Relaxed structures: SnO

In SnO, every Sn atom was replaced by Zn, Cd or Pb. Each began in the structure of SnO, and the atoms and the lattice relaxed within its symmetry.

PbO (P4/nmm), relaxed in PBE+D3(BJ) (GPAW):
{"group": "P4/nmm", "origin": 2, "cell": {"a": 4.015, "c": 4.991}, "sites": [["O", "2a", 0.25, 0.75, 0], ["Pb", "2c", 0.25, 0.25, 0.2383]]}

PbO (P4/nmm), held on the lattice of SnO, relaxed in PBE+D3(BJ) (GPAW):
{"group": "P4/nmm", "origin": 2, "cell": {"a": 3.822, "c": 4.739}, "sites": [["O", "2a", 0.25, 0.75, 0], ["Pb", "2c", 0.25, 0.25, 0.261]]}
